Relaxed structures: Mn2Au9Ag

One point defect at a time was put into Mn2Au9Ag: Mn vacancy; Mn-on-Au antisite (site 1 of 4); H interstitial. The perfect cell has 24 atoms. Its lattice was held, and the atoms relaxed.

Mn2Au9Ag (P4/mmm), spin-polarized, not the ground state, relaxed in r2SCAN:
{"group": "P4/mmm", "cell": {"a": 4.096, "c": 12.324}, "sites": [["Ag", "1a", 0, 0, 0], ["Au", "1c", 0.5, 0.5, 0], ["Au", "2e", 0, 0.5, 0.5], ["Au", "2h", 0.5, 0.5, 0.3351], ["Au", "4i", 0, 0.5, 0.1704], ["Mn", "2g", 0, 0, 0.3319]]}

A neutral Mn vacancy in Mn2Au9Ag (P4/mmm), 24-atom cell, spin-polarized, not the ground state, relaxed in r2SCAN:
{"group": "I4mm", "cell": {"a": 5.793, "c": 24.648}, "sites": [["Ag", "2a", 0, 0, 0.001], ["Ag", "2a", 0, 0, 0.5006], ["Au", "4b", 0, 0.5, 0.0013], ["Au", "4b", 0, 0.5, 0.1675], ["Au", "4b", 0, 0.5, 0.3316], ["Au", "8c", 0.2482, 0.2482, 0.0868], ["Au", "8c", 0.2486, 0.2486, 0.2487], ["Au", "8c", 0.2498, 0.2498, 0.9146], ["Mn", "2a", 0, 0, 0.333], ["Mn", "2a", 0, 0, 0.666], ["Mn", "2a", 0, 0, 0.8317]]}

A neutral Mn vacancy in Mn2Au9Ag (P4/mmm), 24-atom cell, spin-polarized, not the ground state, relaxed in PBEsol:
{"group": "I4mm", "cell": {"a": 5.769, "c": 23.949}, "sites": [["Ag", "2a", 0, 0, 0.0009], ["Ag", "2a", 0, 0, 0.5005], ["Au", "4b", 0, 0.5, 0.0011], ["Au", "4b", 0, 0.5, 0.1677], ["Au", "4b", 0, 0.5, 0.3316], ["Au", "8c", 0.2483, 0.2483, 0.0869], ["Au", "8c", 0.2485, 0.2485, 0.2489], ["Au", "8c", 0.2497, 0.2497, 0.9145], ["Mn", "2a", 0, 0, 0.3329], ["Mn", "2a", 0, 0, 0.6662], ["Mn", "2a", 0, 0, 0.8316]]}

A neutral Mn-on-Au antisite (site 1 of 4) in Mn2Au9Ag (P4/mmm), 24-atom cell, spin-polarized, not the ground state, relaxed in r2SCAN:
{"group": "I4/mmm", "cell": {"a": 5.793, "c": 24.648}, "sites": [["Ag", "4c", 0, 0.5, 0], ["Au", "2b", 0, 0, 0.5], ["Au", "4e", 0, 0, 0.1676], ["Au", "4e", 0, 0, 0.3324], ["Au", "8f", 0.25, 0.25, 0.25], ["Au", "16m", 0.2488, 0.2488, 0.0838], ["Mn", "2a", 0, 0, 0], ["Mn", "8g", 0, 0.5, 0.1654]]}

A neutral Mn-on-Au antisite (site 1 of 4) in Mn2Au9Ag (P4/mmm), 24-atom cell, spin-polarized, not the ground state, relaxed in PBEsol:
{"group": "I4/mmm", "cell": {"a": 5.769, "c": 23.949}, "sites": [["Ag", "4c", 0, 0.5, 0], ["Au", "2b", 0, 0, 0.5], ["Au", "4e", 0, 0, 0.1676], ["Au", "4e", 0, 0, 0.3325], ["Au", "8f", 0.25, 0.25, 0.25], ["Au", "16m", 0.2485, 0.2485, 0.084], ["Mn", "2a", 0, 0, 0], ["Mn", "8g", 0, 0.5, 0.1656]]}

A neutral H interstitial in Mn2Au9Ag (P4/mmm), 24-atom cell, spin-polarized, not the ground state, relaxed in r2SCAN:
{"group": "Fmmm", "cell": {"a": 8.192, "b": 8.192, "c": 24.648}, "sites": [["Ag", "8h", 0, 0.2389, 0], ["Au", "8f", 0.25, 0.25, 0.25], ["Au", "8g", 0.2458, 0, 0.5], ["Au", "8i", 0, 0, 0.086], ["Au", "8i", 0, 0, 0.2499], ["Au", "8i", 0, 0, 0.4114], ["Au", "16j", 0.25, 0.25, 0.086], ["Au", "16n", 0.2488, 0, 0.1683], ["H", "4b", 0, 0, 0.5], ["Mn", "16m", 0, 0.2495, 0.1668]]}

A neutral H interstitial in Mn2Au9Ag (P4/mmm), 24-atom cell, spin-polarized, not the ground state, relaxed in PBEsol:
{"group": "Fmmm", "cell": {"a": 8.158, "b": 8.158, "c": 23.949}, "sites": [["Ag", "8h", 0, 0.2432, 0], ["Au", "8f", 0.25, 0.25, 0.25], ["Au", "8g", 0.2494, 0, 0], ["Au", "8i", 0, 0, 0.0864], ["Au", "8i", 0, 0, 0.2501], ["Au", "8i", 0, 0, 0.4121], ["Au", "16j", 0.25, 0.25, 0.0864], ["Au", "16n", 0.2492, 0, 0.1685], ["H", "4b", 0, 0, 0.5], ["Mn", "16m", 0, 0.2494, 0.167]]}
